Relaxed structures: TiBiSe2

In TiBiSe2, every Se atom was replaced by S or Te. Each began in the structure of TiBiSe2, and the atoms and the lattice relaxed within its symmetry.

TiBiSe2 (P-6m2), spin-polarized, relaxed in LDA (GPAW):
{"group": "P-6m2", "cell": {"a": 3.446, "c": 8.879}, "sites": [["Bi", "1e", "2/3", "1/3", 0], ["Se", "2i", "2/3", "1/3", 0.3253], ["Ti", "1b", 0, 0, 0.5]]}

TiBiSe2 (P-6m2), spin-polarized, relaxed in rSCAN (VASP):
{"group": "P-6m2", "cell": {"a": 3.557, "c": 9.003}, "sites": [["Bi", "1e", "2/3", "1/3", 0], ["Se", "2i", "2/3", "1/3", 0.327], ["Ti", "1b", 0, 0, 0.5]]}

TiBiSe2 (P-6m2), spin-polarized, relaxed in TM (VASP):
{"group": "P-6m2", "cell": {"a": 3.498, "c": 9.009}, "sites": [["Bi", "1e", "2/3", "1/3", 0], ["Se", "2i", "2/3", "1/3", 0.3249], ["Ti", "1b", 0, 0, 0.5]]}

TiBiSe2 (P-6m2), spin-polarized, relaxed in HSE06 (our DFT code):
{"group": "P-6m2", "cell": {"a": 3.55, "c": 8.932}, "sites": [["Bi", "1e", "2/3", "1/3", 0], ["Se", "2i", "2/3", "1/3", 0.3266], ["Ti", "1b", 0, 0, 0.5]]}

TiBiS2 (P-6m2), spin-polarized, relaxed in PBEsol (our DFT code):
{"group": "P-6m2", "cell": {"a": 3.375, "c": 8.495}, "sites": [["Bi", "1e", "2/3", "1/3", 0], ["S", "2i", "2/3", "1/3", 0.3292], ["Ti", "1b", 0, 0, 0.5]]}

TiBiS2 (P-6m2), spin-polarized, relaxed in LDA (GPAW):
{"group": "P-6m2", "cell": {"a": 3.344, "c": 8.43}, "sites": [["Bi", "1e", "2/3", "1/3", 0], ["S", "2i", "2/3", "1/3", 0.3287], ["Ti", "1b", 0, 0, 0.5]]}

TiBiS2 (P-6m2), spin-polarized, relaxed in rSCAN (VASP):
{"group": "P-6m2", "cell": {"a": 3.437, "c": 8.552}, "sites": [["Bi", "1e", "2/3", "1/3", 0], ["S", "2i", "2/3", "1/3", 0.3298], ["Ti", "1b", 0, 0, 0.5]]}

TiBiS2 (P-6m2), spin-polarized, relaxed in TM (VASP):
{"group": "P-6m2", "cell": {"a": 3.396, "c": 8.56}, "sites": [["Bi", "1e", "2/3", "1/3", 0], ["S", "2i", "2/3", "1/3", 0.3281], ["Ti", "1b", 0, 0, 0.5]]}

TiBiS2 (P-6m2), spin-polarized, relaxed in HSE06 (our DFT code):
{"group": "P-6m2", "cell": {"a": 3.427, "c": 8.513}, "sites": [["Bi", "1e", "2/3", "1/3", 0], ["S", "2i", "2/3", "1/3", 0.3295], ["Ti", "1b", 0, 0, 0.5]]}

TiBiTe2 (P-6m2), spin-polarized, unstable to distortion according to a learned potential, relaxed in PBEsol (our DFT code):
{"group": "P-6m2", "cell": {"a": 3.664, "c": 9.663}, "sites": [["Bi", "1e", "2/3", "1/3", 0], ["Te", "2i", "2/3", "1/3", 0.3209], ["Ti", "1b", 0, 0, 0.5]]}

TiBiTe2 (P-6m2), spin-polarized, unstable to distortion according to a learned potential, relaxed in LDA (GPAW):
{"group": "P-6m2", "cell": {"a": 3.623, "c": 9.569}, "sites": [["Bi", "1e", "2/3", "1/3", 0], ["Te", "2i", "2/3", "1/3", 0.3206], ["Ti", "1b", 0, 0, 0.5]]}

TiBiTe2 (P-6m2), spin-polarized, unstable to distortion according to a learned potential, relaxed in rSCAN (VASP):
{"group": "P-6m2", "cell": {"a": 3.763, "c": 9.727}, "sites": [["Bi", "1e", "2/3", "1/3", 0], ["Te", "2i", "2/3", "1/3", 0.3229], ["Ti", "1b", 0, 0, 0.5]]}

TiBiTe2 (P-6m2), spin-polarized, unstable to distortion according to a learned potential, relaxed in TM (VASP):
{"group": "P-6m2", "cell": {"a": 3.666, "c": 9.701}, "sites": [["Bi", "1e", "2/3", "1/3", 0], ["Te", "2i", "2/3", "1/3", 0.3201], ["Ti", "1b", 0, 0, 0.5]]}

TiBiTe2 (P-6m2), spin-polarized, unstable to distortion according to a learned potential, relaxed in HSE06 (our DFT code):
{"group": "P-6m2", "cell": {"a": 3.746, "c": 9.645}, "sites": [["Bi", "1e", "2/3", "1/3", 0], ["Te", "2i", "2/3", "1/3", 0.3225], ["Ti", "1b", 0, 0, 0.5]]}

TiBiS2 (P-6m2), held on the lattice of TiBiSe2, spin-polarized, relaxed in r2SCAN (our DFT code):
{"group": "P-6m2", "cell": {"a": 3.557, "c": 9.001}, "sites": [["Bi", "1e", "2/3", "1/3", 0], ["S", "2i", "2/3", "1/3", 0.3368], ["Ti", "1b", 0, 0, 0.5]]}

TiBiS2 (P-6m2), held on the lattice of TiBiSe2, spin-polarized, relaxed in PBEsol (our DFT code):
{"group": "P-6m2", "cell": {"a": 3.482, "c": 8.957}, "sites": [["Bi", "1e", "2/3", "1/3", 0], ["S", "2i", "2/3", "1/3", 0.3368], ["Ti", "1b", 0, 0, 0.5]]}

TiBiS2 (P-6m2), held on the lattice of TiBiSe2, spin-polarized, relaxed in LDA (GPAW) (doubtful):
{"group": "P-6m2", "cell": {"a": 3.446, "c": 8.879}, "sites": [["Bi", "1e", "2/3", "1/3", 0], ["S", "2i", "2/3", "1/3", 0.3361], ["Ti", "1b", 0, 0, 0.5]]}

TiBiS2 (P-6m2), held on the lattice of TiBiSe2, spin-polarized, relaxed in rSCAN (VASP):
{"group": "P-6m2", "cell": {"a": 3.557, "c": 9.003}, "sites": [["Bi", "1e", "2/3", "1/3", 0], ["S", "2i", "2/3", "1/3", 0.3373], ["Ti", "1b", 0, 0, 0.5]]}

TiBiS2 (P-6m2), held on the lattice of TiBiSe2, spin-polarized, relaxed in TM (VASP):
{"group": "P-6m2", "cell": {"a": 3.498, "c": 9.007}, "sites": [["Bi", "1e", "2/3", "1/3", 0], ["S", "2i", "2/3", "1/3", 0.3352], ["Ti", "1b", 0, 0, 0.5]]}

TiBiS2 (P-6m2), held on the lattice of TiBiSe2, spin-polarized, relaxed in HSE06 (our DFT code):
{"group": "P-6m2", "cell": {"a": 3.55, "c": 8.933}, "sites": [["Bi", "1e", "2/3", "1/3", 0], ["S", "2i", "2/3", "1/3", 0.3356], ["Ti", "1b", 0, 0, 0.5]]}
